Cd3HgTe2S2 (Cm)

Cd3HgTe2S2 was built from Cd3HgTe4 (Cm; itself made from CdTe by substitution) by replacing 50% of the Te by S in an ordered pattern.

How was it computed?
Structure relaxed by PBEsol in the program VASP. Also run on that structure: LAK (VASP). Relaxed separately: the machine-learned potential SevenNet-l3i5.

Computing times, on virtual CPUs of a shared server
Method | k-points | One run
PBEsol (VASP) | 6×6×6 | 4.3 min on 1 CPU
LAK (VASP) | 6×6×6 | 6.4 min on 4 CPUs
HSE06 (VASP) | 3×3×3 | 3.2 min on 8 CPUs
SevenNet-l3i5 | n/a | under 1 s on 1 CPU
One run is the wall time to compute the 8-atom cell from scratch, at fixed geometry with those k-points, plus any analysis of its bands, orbitals and charges, which differs between methods.

Spin-orbit coupling is left out of the properties listed below, though the crystal holds Hg and Te. The formation energy's elemental references include the S8 molecule.

Where are the atoms?
The crystal is monoclinic (Cm). Its primitive cell in fractional coordinates:
a, b, c = 4.381, 7.519, 8.351 Å; α, β, γ = 116.63°, 105.21°, 90°
Cd 0.7646 0.1278 0.5291
Cd 0.0025 0.6518 0.0051
Cd 0.2337 0.5468 0.4674
S 0.6818 0.3491 0.3637
S 0.9439 0.2766 0.8878
Te 0.1955 0.8724 0.391
Te 0.4297 0.7555 0.8593
Hg 0.4983 0.17 0.9966

Hg has 3 S at 2.62 and 1 Te at 2.78 Å.

What is known of its stability?
At 0 K, SevenNet-l3i5 finds no imaginary vibration in a supercell of 16 atoms. Its PBEsol energy of mixing from Cd3HgTe4 and Cd3HgS4 in the Cm structure is +48 meV/atom.

What does the calculation predict?
Property | Method and value
Band gap (eV) | PBEsol gives 0.00, LAK gives 0.60
Formation energy (eV/atom) | PBEsol gives −0.363, SevenNet-l3i5 gives −0.407
Volume per atom (Å³) | PBEsol gives 29.39, SevenNet-l3i5 gives 31.18
Bulk modulus (GPa) | SevenNet-l3i5 gives 40
Harmonic-mean electron mass (m_e) | LAK gives 0.093
Harmonic-mean hole mass (m_e) | LAK gives 0.24

It has no band gap in PBEsol.